Relaxed structures: HfTiN2

One point defect at a time was put into HfTiN2: Ti vacancy (site 1 of 3); Hf vacancy (site 3 of 3). The perfect cell has 36 atoms. Its lattice was held, and the atoms relaxed.

A neutral Ti vacancy (site 1 of 3) in HfTiN2 (C2), 36-atom cell, relaxed in PBEsol:
35
Lattice="0.8945 -4.6386 5.0459 0.8945 4.6386 5.0459 -7.1403 0 5.0431" pbc="T T T"
N -0.023 -3.04 3.75
N -2.691 -1.507 3.784
N -5.261 -0.029 3.795
N 0.02 -0.016 3.798
N -2.663 1.526 3.797
Ti 0.895 -1.553 5.046
Ti -1.793 -0.007 4.996
Hf 0.895 1.582 5.046
Ti -4.494 -1.48 5.066
Hf -4.504 1.511 5.069
N -6.179 -1.566 6.332
N -0.867 -1.496 6.288
N -3.572 -0.02 6.302
N -0.911 1.523 6.275
Hf 0.007 -3.141 7.49
Ti -5.4 -0.037 7.514
Hf 0.016 3.143 7.49
Hf -5.359 -3.141 7.645
Hf -2.676 -1.555 7.567
Ti 0.049 -0.037 7.621
Hf -2.676 1.56 7.567
Hf -5.368 3.143 7.645
Ti -2.676 4.614 7.567
N 0.828 -1.566 8.803
N -4.485 -1.496 8.847
N -1.779 -0.02 8.833
N -4.44 1.523 8.86
Ti -0.857 -1.48 10.069
Ti -3.558 -0.007 10.139
Hf -0.847 1.511 10.066
N -5.371 -0.016 11.337
N -0.09 -0.029 11.34
N -2.688 1.526 11.338
N -5.328 -3.04 11.385
N -2.66 -1.507 11.351

A neutral Hf vacancy (site 3 of 3) in HfTiN2 (C2), 36-atom cell, relaxed in PBEsol:
35
Lattice="0.8945 -4.6386 5.0459 0.8945 4.6386 5.0459 -7.1403 0 5.0431" pbc="T T T"
Hf -0.816 -1.577 2.511
N -2.696 -1.504 3.79
N -5.31 -0.072 3.848
N 0.022 -0.008 3.794
N -2.657 1.525 3.818
Ti -1.784 -0.049 5.045
Ti -4.464 -1.595 5.157
N -6.242 -1.455 6.248
N -0.872 -1.504 6.3
N -3.59 -0.008 6.296
N -0.91 1.525 6.272
N -0.892 4.615 6.292
Hf 0.002 -3.09 7.548
Hf -2.752 -1.577 7.579
Ti -5.354 -0.131 7.566
Ti 0.08 0.031 7.581
Hf -2.675 1.548 7.588
N 0.876 -1.516 8.842
N -1.781 -0.024 8.843
N -4.451 1.536 8.844
N 0.904 1.519 8.83
N -4.466 -1.455 8.885
Hf -3.629 -3.108 10.038
Ti -6.244 -1.595 9.976
Ti -0.889 -1.465 10.091
Hf -6.185 1.53 10.141
Hf -0.889 1.533 10.091
Ti -3.572 0.067 10.2
N -5.362 -3.102 11.335
N -2.655 -1.516 11.34
N -5.398 -0.072 11.285
N -2.682 1.519 11.351
Hf -4.459 -1.44 12.612
Ti -1.859 0.031 12.601
Ti -5.347 0.067 15.025
